Relaxed structures: HfSe2

In HfSe2 at 2 GPa, every Hf atom was replaced by Ti, Zr or Sn. Each began in the structure of HfSe2, and the atoms and the lattice relaxed at 2 GPa within its symmetry.

TiSe2 (P42/nmc), at 2 GPa, relaxed in PBE (Quantum ESPRESSO):
{"group": "P4_2/nmc", "origin": 2, "cell": {"a": 4.433, "c": 6.412}, "sites": [["Se", "4d", 0.25, 0.25, 0.4499], ["Ti", "2b", 0.25, 0.75, 0.75]]}

ZrSe2 (P42/nmc), at 2 GPa, relaxed in PBE (Quantum ESPRESSO):
{"group": "P4_2/nmc", "origin": 2, "cell": {"a": 4.616, "c": 6.656}, "sites": [["Se", "4d", 0.25, 0.25, 0.456], ["Zr", "2b", 0.25, 0.75, 0.75]]}
